HfZr2S3Te3 (Cm)

The starting structure is that of ZrTe2 (P-3m1), with 1/2 of the Te replaced by S and 1/3 of the Zr replaced by Hf in one ordered arrangement.

Structure relaxed by r2SCAN+D3(BJ) in the program VASP. Relaxed separately: rev-vdW-DF2 (VASP).

Computing times, on virtual CPUs of a shared Intel Xeon server
Method | k-points | One run
r2SCAN+D3(BJ) (VASP) | 9×5×9 | 4.1 min on 8 CPUs
rev-vdW-DF2 (VASP) | 9×5×9 | 2.1 min on 8 CPUs
OFR2 (VASP) | 9×5×9 | 4.1 min on 4 CPUs
One run is the wall time to compute the 9-atom cell from scratch, at fixed geometry with those k-points, plus any analysis of its bands, orbitals and charges, which differs between methods.

The formation energy's elemental references include the S8 molecule. The density of states is a broadened average over interpolated bands, and can be 20% or more from the value at the Fermi level itself.

{"space_group": "Cm (No. 8)", "abc_angstrom": [19.711, 3.786, 6.531], "angles": [90, 95.54, 90], "sites": [["S", "2a", 0.0996, 0, 0.7846], ["S", "2a", 0.2288, 0, 0.1928], ["S", "2a", 0.4423, 0, 0.7947], ["Zr", "2a", 0.6656, 0, 0.9894], ["Zr", "2a", 0.3324, 0, 0.9862], ["Te", "2a", 0.5672, 0, 0.2865], ["Te", "2a", 0.768, 0, 0.6939], ["Te", "2a", 0.8953, 0, 0.2784], ["Hf", "2a", 0.0008, 0, 0.9936]]}

Method | Formation energy (eV/atom) | Volume per atom (Å³) | Density of states at E_F (states/eV per atom)
r2SCAN+D3(BJ) | −1.441 | 26.95 | 0.15
rev-vdW-DF2 | −1.283 | 26.36 | 0.18

It has no band gap in r2SCAN+D3(BJ), and the states at the Fermi level are mainly Zr d and Te p.